Crystal record: In7GaAsSb7 (R3m)

The starting structure is that of InSb (F-43m), with 1/8 of the In replaced by Ga and 1/8 of the Sb replaced by As in one ordered arrangement.

Method
Quantum ESPRESSO relaxed the cell in PBE, with SPMS 1.0 norm-conserving PBE pseudopotentials, cutoffs of 70 Ry for the orbitals and 280 Ry for the density, and Gaussian smearing of 0.02 eV. A copy was also relaxed with the machine-learned potential PET-OMat-S.

Computing times, on virtual CPUs of a shared server
Method | k-points | One run
PBE (Quantum ESPRESSO) | 6×6×6 | 8.7 min on 16 CPUs
MS2 (VASP) | 6×6×6 | not given
PET-OMat-S | n/a | under 1 s on 1 CPU
One run is the wall time to compute the 16-atom cell from scratch, at fixed geometry with those k-points, plus any analysis of its bands, orbitals and charges, which differs between methods.

Structure
data_In7GaAsSb7
_symmetry_space_group_name_H-M 'R3m'
_symmetry_Int_Tables_number 160
_cell_length_a 4.625
_cell_length_b 4.625
_cell_length_c 90.463
_cell_angle_alpha 90
_cell_angle_beta 90
_cell_angle_gamma 120
loop_
_atom_site_label
_atom_site_fract_x
_atom_site_fract_y
_atom_site_fract_z
Ga1 0 0 0.6245
As1 0 0 0.1567
In1 0 0 0.9987
In2 0 0 0.3749
In3 0 0 0.751
In4 0 0 0.1271
In5 0 0 0.4985
In6 0 0 0.8747
In7 0 0 0.2508
Sb1 0 0 0.0304
Sb2 0 0 0.4065
Sb3 0 0 0.7826
Sb4 0 0 0.5303
Sb5 0 0 0.9064
Sb6 0 0 0.2826
Sb7 0 0 0.6544

Ga has 4 Sb at 2.71 to 2.78 Å.

Properties
Method | Formation energy (eV/atom) | Volume per atom (Å³) | Bulk modulus (GPa)
PBE | −0.121 | 34.91 | n/a
PET-OMat-S | −0.118 | 34.89 | 39

It has no band gap in PBE.

Stability
At 0 K, PET-OMat-S finds no imaginary vibration in a supercell of 64 atoms.